Relaxed structures: V3Si

In V3Si, one V atom in 24 was replaced by Mn, Fe or Nb. All runs used one cell of 32 atoms, in which the atoms and the lattice relaxed.

Mn substituting for V in V3Si (Pm-3n), 1 in 24, relaxed in r2SCAN:
{"group": "I-4m2", "cell": {"a": 9.307, "c": 9.364}, "sites": [["Mn", "2d", 0, 0.5, 0.75], ["Si", "8i", 0, 0.2509, 0.375], ["Si", "8i", 0, 0.2518, 0.8749], ["V", "2a", 0, 0, 0], ["V", "2b", 0, 0, 0.5], ["V", "2c", 0, 0.5, 0.25], ["V", "4e", 0, 0, 0.249], ["V", "4f", 0, 0.5, 0.5047], ["V", "16j", 0.1236, 0.2505, 0.6258], ["V", "16j", 0.1252, 0.2503, 0.1243]]}

Mn substituting for V in V3Si (Pm-3n), 1 in 24, relaxed in PBEsol:
{"group": "I-4m2", "cell": {"a": 9.256, "c": 9.299}, "sites": [["Mn", "2d", 0, 0.5, 0.75], ["Si", "8i", 0, 0.2506, 0.3748], ["Si", "8i", 0, 0.2523, 0.8751], ["V", "2a", 0, 0, 0], ["V", "2b", 0, 0, 0.5], ["V", "2c", 0, 0.5, 0.25], ["V", "4e", 0, 0, 0.2479], ["V", "4f", 0, 0.5, 0.5033], ["V", "16j", 0.1235, 0.2503, 0.6259], ["V", "16j", 0.1259, 0.2504, 0.1243]]}

Fe substituting for V in V3Si (Pm-3n), 1 in 24, relaxed in r2SCAN:
{"group": "I-4m2", "cell": {"a": 9.309, "c": 9.339}, "sites": [["Fe", "2d", 0, 0.5, 0.75], ["Si", "8i", 0, 0.2508, 0.3749], ["Si", "8i", 0, 0.2519, 0.8755], ["V", "2a", 0, 0, 0], ["V", "2b", 0, 0, 0.5], ["V", "2c", 0, 0.5, 0.25], ["V", "4e", 0, 0, 0.2481], ["V", "4f", 0, 0.5, 0.5029], ["V", "16j", 0.1241, 0.2503, 0.6254], ["V", "16j", 0.1266, 0.2503, 0.1242]]}

Fe substituting for V in V3Si (Pm-3n), 1 in 24, relaxed in PBEsol:
{"group": "I-4m2", "cell": {"a": 9.253, "c": 9.289}, "sites": [["Fe", "2d", 0, 0.5, 0.75], ["Si", "8i", 0, 0.2503, 0.3746], ["Si", "8i", 0, 0.2524, 0.8757], ["V", "2a", 0, 0, 0], ["V", "2b", 0, 0, 0.5], ["V", "2c", 0, 0.5, 0.25], ["V", "4e", 0, 0, 0.2471], ["V", "4f", 0, 0.5, 0.5013], ["V", "16j", 0.1235, 0.2503, 0.6256], ["V", "16j", 0.1267, 0.2503, 0.1241]]}

Nb substituting for V in V3Si (Pm-3n), 1 in 24, relaxed in r2SCAN:
{"group": "I-4m2", "cell": {"a": 9.439, "c": 9.305}, "sites": [["Nb", "2d", 0, 0.5, 0.75], ["Si", "8i", 0, 0.2444, 0.8756], ["Si", "8i", 0, 0.2503, 0.3753], ["V", "2a", 0, 0, 0], ["V", "2b", 0, 0, 0.5], ["V", "2c", 0, 0.5, 0.25], ["V", "4e", 0, 0, 0.2532], ["V", "4f", 0, 0.5, 0.0032], ["V", "16j", 0.1266, 0.2505, 0.1255], ["V", "16j", 0.1292, 0.2477, 0.6242]]}

Nb substituting for V in V3Si (Pm-3n), 1 in 24, relaxed in PBEsol:
{"group": "I-4m2", "cell": {"a": 9.374, "c": 9.271}, "sites": [["Nb", "2d", 0, 0.5, 0.75], ["Si", "8i", 0, 0.2447, 0.8759], ["Si", "8i", 0, 0.2499, 0.3752], ["V", "2a", 0, 0, 0], ["V", "2b", 0, 0, 0.5], ["V", "2c", 0, 0.5, 0.25], ["V", "4e", 0, 0, 0.2524], ["V", "4f", 0, 0.5, 0.0041], ["V", "16j", 0.1265, 0.2504, 0.1256], ["V", "16j", 0.1287, 0.2477, 0.6242]]}
